LuScTa2O8 (C2)

The starting structure is that of LuTaO4 (C2/c), with 1/2 of the Lu replaced by Sc in one ordered arrangement.

How was it computed?
We optimised the atoms and lattice with plane-wave PBE, keeping the symmetry. We then ran the hybrid PBE0 on the result. For comparison we relaxed it with the machine-learned potential MACE-MPA-0.

Computing times, on virtual CPUs of a shared Intel Xeon (Granite Rapids) server
Method | k-points | One run
PBE | 6×6×7 | 4.1 min on 1 CPU
r2SCAN+rVV10 | 6×6×7 | 4.8 min on 1 CPU
PBE0 | 3×3×4 | 2.6 min on 2 CPUs
MACE-MPA-0 | n/a | under 1 s on 1 CPU
One run is the wall time to compute the 12-atom cell from scratch, at fixed geometry with those k-points, plus any analysis of its bands, orbitals and charges, which differs between methods.

The PBE0 k-mesh misses a band edge, which was reached by a step of 0.09 eV along the PBE bands.

Where are the atoms?
Monoclinic, C2 (No. 5), with a = 6.873 Å, b = 10.846 Å, c = 5.012 Å, β = 131.1°
O 4c (0.251, 0.4657, 0.519), 4c (0.254, 0.5316, 0.027), 4c (0.328, 0.2915, 0.082), 4c (0.160, 0.2128, 0.407)
Sc 2a (0, 0.3651, 0)
Lu 2b (0, 0.6317, 1/2)
Ta 2a (0, 0.8975, 0), 2b (0, 0.1025, 1/2)

What does the calculation predict?
Band gap (eV): PBE gives 3.85, PBE0 gives 6.25
Formation energy (eV/atom): PBE gives −3.157, MACE-MPA-0 gives −3.378
Volume per atom (Å³): PBE gives 11.73, MACE-MPA-0 gives 11.68
Bulk modulus (GPa): PBE gives 158, MACE-MPA-0 gives 162
Harmonic-mean hole mass (m_e): PBE gives 2.09
Shear modulus (GPa): PBE gives 64, MACE-MPA-0 gives 63

In PBE the gap is indirect; the valence edge is mainly O p; the conduction edge is mainly Ta d and Sc d.

What is known of its stability?
At 0 K, PBE finds no imaginary vibration at the zone centre.